Relaxed structures: BaTaO3

Biaxial strain was applied to BaTaO3 in the (001) plane. Positive strain is tensile. The atoms and the rest of the lattice relaxed, so that the only stress is the imposed one.

BaTaO3 (Pm-3m), -1% biaxial strain in the (001) plane, relaxed in PBEsol (VASP):
{"group": "P4/mmm", "cell": {"a": 4.042, "c": 4.106}, "sites": [["Ba", "1d", 0.5, 0.5, 0.5], ["O", "1b", 0, 0, 0.5], ["O", "2f", 0, 0.5, 0], ["Ta", "1a", 0, 0, 0]]}

BaTaO3 (Pm-3m), -2% biaxial strain in the (001) plane, relaxed in PBEsol (VASP):
{"group": "P4/mmm", "cell": {"a": 4.001, "c": 4.13}, "sites": [["Ba", "1d", 0.5, 0.5, 0.5], ["O", "1b", 0, 0, 0.5], ["O", "2f", 0, 0.5, 0], ["Ta", "1a", 0, 0, 0]]}

BaTaO3 (Pm-3m), -3% biaxial strain in the (001) plane, relaxed in PBEsol (VASP):
{"group": "P4/mmm", "cell": {"a": 3.96, "c": 4.155}, "sites": [["Ba", "1d", 0.5, 0.5, 0.5], ["O", "1b", 0, 0, 0.5], ["O", "2f", 0, 0.5, 0], ["Ta", "1a", 0, 0, 0]]}

BaTaO3 (Pm-3m), -3% biaxial strain in the (001) plane, other dimensions held, relaxed in PBEsol (VASP):
{"group": "P4/mmm", "cell": {"a": 3.96, "c": 4.083}, "sites": [["Ba", "1d", 0.5, 0.5, 0.5], ["O", "1b", 0, 0, 0.5], ["O", "2f", 0, 0.5, 0], ["Ta", "1a", 0, 0, 0]]}
